Relaxed structures: Co2Ni2SiGe

One point defect at a time was put into Co2Ni2SiGe: Ni vacancy (next to 5 Co, 3 Ge, 3 Ni and 2 Si); Co-on-Ge antisite (next to 6 Co and 4 Ni). The perfect cell has 24 atoms. Its lattice was held, and the atoms relaxed.

Co2Ni2SiGe (Pm), spin-polarized, relaxed in PBE:
{"group": "Pm", "cell": {"a": 5.07, "b": 3.746, "c": 7.16, "beta": 90.19}, "sites": [["Co", "1a", 0.5487, 0, 0.7113], ["Co", "1a", 0.6753, 0, 0.061], ["Co", "1b", 0.3428, 0.5, 0.9374], ["Co", "1b", 0.4639, 0.5, 0.2916], ["Ge", "1a", 0.2129, 0, 0.1085], ["Ge", "1b", 0.2936, 0.5, 0.6111], ["Ni", "1a", 0.0383, 0, 0.7896], ["Ni", "1a", 0.1579, 0, 0.4349], ["Ni", "1b", 0.8251, 0.5, 0.5638], ["Ni", "1b", 0.9509, 0.5, 0.2131], ["Si", "1a", 0.7039, 0, 0.3874], ["Si", "1b", 0.7867, 0.5, 0.8904]]}

A neutral Ni vacancy (next to 5 Co, 3 Ge, 3 Ni and 2 Si) in Co2Ni2SiGe (Pm), 24-atom cell, spin-polarized, relaxed in PBE:
23
Lattice="-5.07 3.7463 0.0086 5.07 3.7463 -0.0086 0.0121 -3.7463 -7.1596" pbc="T T T"
Co -1.75 -1.907 -6.736
Co -1.75 1.907 -6.736
Si 1.069 -1.853 -6.354
Si 1.069 1.853 -6.354
Ni -0.195 3.746 -5.658
Co -2.772 0 -5.089
Co 2.241 0 -5.126
Ge -1.458 1.861 -4.416
Ge 3.612 1.885 -4.425
Ni -4.184 1.853 -4.019
Ni 0.886 1.893 -4.027
Ni -0.765 0 -3.148
Ni -0.841 3.746 -3.073
Si 1.531 0 -2.795
Si 1.495 3.746 -2.775
Co -2.339 1.865 -2.088
Co 2.731 1.881 -2.096
Ni 0.252 1.867 -1.516
Ni 0.252 5.626 -1.516
Ge 3.989 3.746 -0.814
Ge -0.982 3.746 -0.632
Co -3.369 3.746 -0.428
Co 1.612 3.746 -0.442

A neutral Co-on-Ge antisite (next to 6 Co and 4 Ni) in Co2Ni2SiGe (Pm), 24-atom cell, spin-polarized, relaxed in PBE:
24
Lattice="-5.07 3.7463 0.0086 5.07 3.7463 -0.0086 0.0121 -3.7463 -7.1596" pbc="T T T"
Co -1.734 -1.897 -6.723
Co -1.734 1.897 -6.723
Si 1.039 -1.892 -6.398
Si 1.039 1.892 -6.398
Ni -0.179 0 -5.668
Ni -0.204 3.746 -5.627
Co -2.767 0 -5.099
Co 2.288 0 -5.1
Ge -1.495 1.884 -4.368
Ge 3.575 1.862 -4.377
Ni -4.174 1.883 -4.031
Ni 0.896 1.864 -4.04
Ni -0.848 0 -3.128
Ni -0.775 3.746 -3.107
Si 1.547 3.746 -2.787
Si 1.424 0 -2.736
Co -2.31 1.85 -2.037
Co 2.76 1.897 -2.046
Ni 0.271 1.921 -1.552
Ni 0.271 5.571 -1.552
Ge -1.108 3.746 -0.775
Co 4.08 3.746 -0.779
Co -3.464 3.746 -0.437
Co 1.749 3.746 -0.427
